AlB6N4Sb3 (Cm)

This crystal was derived from AlB6N4P3 (Cm; itself made from BN by substitution) by replacing P by Sb.

The geometry is from PBEsol (VASP, 520 eV cutoff) under symmetry constraints. Values from the machine-learned potential PET-MAD-S 1.6 follow a separate relaxation.

Computing times, on virtual CPUs of a shared server
Method | k-points | One run
PBEsol (VASP) | 14×14×3 | 3 min on 8 CPUs
LAK (VASP) | 14×14×3 | 5 min on 16 CPUs
PET-MAD-S 1.6 | n/a | under 1 s on 1 CPU
One run is the wall time to compute the 14-atom cell from scratch, at fixed geometry with those k-points, plus any analysis of its bands, orbitals and charges, which differs between methods.

An atom moved by 2.6 Å as the cell relaxed, so its bonds may not be those that it was built with. The cell's proportions changed by 79% as it relaxed. A machine-learned potential finds that this structure, once disturbed, distorts and gains at least 68 meV per atom. The density of states is a broadened average over interpolated bands, and can be 20% or more from the value at the Fermi level itself.

Property | Method and value
Formation energy (eV/atom) | PBEsol gives −0.368, PET-MAD-S 1.6 gives −0.340
Volume per atom (Å³) | PBEsol gives 12.06, PET-MAD-S 1.6 gives 12.19
Density of states within 0.4 eV of E_F (states/eV per atom) | PBEsol gives 0.17

It has no band gap in PBEsol.

At 0 K, PET-MAD-S 1.6 finds it unstable, with imaginary vibration at the zone centre (down to 78i cm⁻¹).

Monoclinic, Cm (No. 8), with a = 7.875 Å, b = 2.688 Å, c = 15.959 Å, β = 91.7°
B 2a (0.952, 0, 0.0512), 2a (0.322, 0, 0.9354), 2a (0.734, 0, 0.2436), 2a (0.230, 0, 0.1210), 2a (0.681, 0, 0.9821), 2a (0.516, 0, 0.1905)
N 2a (0.486, 0, 0.9953), 2a (0.321, 0, 0.2115), 2a (0.767, 0, 0.0703), 2a (0.044, 0, 0.1365)
Al 2a (0.433, 0, 0.5059)
Sb 2a (0.176, 0, 0.6244), 2a (0.384, 0, 0.7953), 2a (0.703, 0, 0.3870)